Orthorhombic NiPtGe4 from first principles

NiPtGe4 was modelled from PtGe2 (Pnnm) by making a 2 + 2 superlattice of Pt and Ni (001) planes.

The geometry is from r2SCAN (500 eV cutoff) under symmetry constraints. Values from the hybrid HSE06, PBEsol and the machine-learned potential SevenNet-0 follow a separate relaxation.

Computing times, on virtual CPUs of a shared AMD EPYC server
Method | k-points | One run
r2SCAN | 6×6×6 | 3.7 min on 1 CPU
PBEsol | 6×6×6 | 2.4 min on 1 CPU
r2SCAN+rVV10 | 6×6×6 | 77 s on 2 CPUs
HSE06 | 6×6×6 | 2.4 min on 8 CPUs
HISS | 6×6×6 | 2.5 min on 8 CPUs
SevenNet-0 | n/a | under 1 s on 1 CPU
One run is the wall time to compute the 12-atom cell from scratch, at fixed geometry with those k-points, plus any analysis of its bands, orbitals and charges, which differs between methods.

The properties listed below are for a state with no moment on Ni. HSE06 tends to make a metal's bands too wide and its moments too large, so a GGA is often nearer to measurement. The density of states is a broadened average over interpolated bands, and can be 20% or more from the value at the Fermi level itself.

The crystal is orthorhombic (P21212). Its primitive cell in fractional coordinates:
a, b, c = 5.71, 5.8, 6.015 Å; α, β, γ = 90°, 90°, 90°
Ge 0.1714 0.9868 0.3662
Ge 0.1815 0.5155 0.3822
Ge 0.8286 0.9868 0.6338
Ge 0.8185 0.5155 0.6178
Ge 0.6714 0.7632 0.1338
Ge 0.6815 0.2345 0.1178
Ge 0.3286 0.7632 0.8662
Ge 0.3185 0.2345 0.8822
Ni 0 0.9926 0
Ni 0.5 0.7574 0.5
Pt 0 0.5063 0
Pt 0.5 0.2437 0.5

Property | r2SCAN | HSE06 | PBEsol | SevenNet-0
Formation energy (eV/atom) | −0.197 | −0.267 | −0.290 | −0.276
Volume per atom (Å³) | 16.60 | 16.46 | 16.35 | 17.36
Bulk modulus (GPa) | n/a | n/a | 126 | 100
Density of states within 0.4 eV of E_F (states/eV per atom) | 0.36 | 0.28 | 0.37 | n/a
Shear modulus (GPa) | n/a | n/a | 54 | 18
Debye temperature from elasticity (K) | n/a | n/a | 317 | 187

It has no band gap in r2SCAN, and the states at the Fermi level are mainly Ge p. It has none in HSE06 or HISS either.

At 0 K, PBEsol finds no imaginary vibration at the zone centre.